Crystal record: In5GaSe8 (I-4)

In5GaSe8 was modelled from In5GaS8 (I-4) by replacing S by Se.

VASP relaxed the cell in r2SCAN, with PBE PAW potentials (Ga_d, Se, In_d), a 450 eV cutoff, Gaussian smearing of 0.1 eV. A copy was also relaxed with PBEsol (VASP) and the machine-learned potential MACE-MPA-0.

Computing times, on virtual CPUs of a shared Intel Xeon server
Method | k-points | One run
r2SCAN (VASP) | 6×6×6 | not given
r2SCAN (GPAW) | 6×6×6 | 24 min on 8 CPUs
PBEsol (VASP) | 6×6×6 | not given
OFR2 (VASP) | 6×6×6 | not given
HSE06 (VASP) | 6×6×6 | not given
MACE-MPA-0 | n/a | under 1 s on 1 CPU
One run is the wall time to compute the 14-atom cell from scratch, at fixed geometry with those k-points, plus any analysis of its bands, orbitals and charges, which differs between methods. HSE06 (VASP) takes its exact exchange from every second k-point along each axis.

The density of states is a broadened average over interpolated bands, and can be 20% or more from the value at the Fermi level itself.

The crystal is tetragonal (I-4). Its primitive cell in extended XYZ format, in Å:
14
Lattice="-4.7548 4.7548 4.1642 4.7548 -4.7548 4.1642 4.7548 4.7548 -4.1642" pbc="T T T"
Se 2.245 5.112 -1.155
Se 0.358 2.51 5.319
Se 2.51 -0.358 3.009
Se 4.397 2.245 1.155
Se 2.371 5.139 3.159
Se 0.384 2.384 1.005
Se -2.371 4.371 3.159
Se -0.384 7.126 1.005
Ga 4.755 0 2.082
In 0 0 0
In 2.377 6.864 1
In 2.11 2.377 3.165
In 2.377 -2.11 5.164
In 2.645 2.377 -1

At 0 K, MACE-MPA-0 finds no imaginary vibration at the zone centre.

Property | r2SCAN | PBEsol | MACE-MPA-0
Formation energy (eV/atom) | −0.592 | −0.443 | −0.491
Volume per atom (Å³) | 26.90 | 26.09 | 27.83
Bulk modulus (GPa) | n/a | n/a | 34
Density of states within 0.4 eV of E_F (states/eV per atom) | 0.26 | 0.25 | n/a

It has no band gap in r2SCAN, and the states at the Fermi level are mainly In s and Se p. It has none in HSE06 either.